Crystal record: RuCo2Ni (Cm)

The starting structure is that of Ni (Fm-3m), with 1/2 of the Ni replaced by Co and 1/4 of the Ni replaced by Ru in one ordered arrangement.

Method
VASP relaxed the cell in PBEsol, with PBE PAW potentials (Co, Ni, Ru_pv), a 450 eV cutoff, Gaussian smearing of 0.1 eV. That geometry also served for rSCAN (VASP) and all-electron LDA (FLEUR). A copy was also relaxed with the machine-learned potential PET-OMat-S.

Computing times, on virtual CPUs of a shared Intel Xeon server
Method | k-points | One run
PBEsol (VASP) | 16×16×9 | not given
LDA (FLEUR) | 16×16×9 | 19 min on 8 CPUs
rSCAN (VASP) | 16×16×9 | not given
PET-OMat-S | n/a | under 1 s on 1 CPU
One run is the wall time to compute the 4-atom cell from scratch, at fixed geometry with those k-points, plus any analysis of its bands, orbitals and charges, which differs between methods.

The Fermi velocity is from interpolated bands, which at times puts it 10 to 20% too low. The density of states is a broadened average over interpolated bands, and can be 20% or more from the value at the Fermi level itself. The spins were started parallel, and another order may lie lower. The k-mesh alone can make changes of about 3% in the density of states, so its trend here is hardly resolved.

Structure
The crystal is monoclinic (Cm). Its primitive cell in extended XYZ format, in Å:
4
Lattice="-4.143 -1.2545 0.0018 -4.143 1.2545 0.0018 0.7596 0 -4.2769" pbc="T T T"
Co -7.512 0 -4.249
Co -1.523 0 -3.213
Ni -3.771 0 -2.173
Ru -6.01 0 -1.049

Properties
Property | PBEsol | PET-OMat-S | rSCAN | LDA
Formation energy (eV/atom) | 0.131 | 0.133 | n/a | n/a
Spin moment per atom (μB) | 0.73 | n/a | 1.24 | 0.53
Volume per atom (Å³) | 11.11 | 11.62 | n/a | n/a
Bulk modulus (GPa) | n/a | 171 | n/a | n/a
Density of states at E_F (states/eV per atom) | 1.47 | n/a | 1.05 | 1.57
Mean Fermi velocity (10⁵ m/s) | 2.4 | n/a | 2.8 | 2.3

It has no band gap in PBEsol, and the states at the Fermi level are mainly Co d and Ru d. In Quantum ESPRESSO, PBEsol gives a spin moment per atom of 0.85 μB.

Stability
At 0 K, PET-OMat-S finds no imaginary vibration in a supercell of 32 atoms. In PBEsol it is unstable against its elements.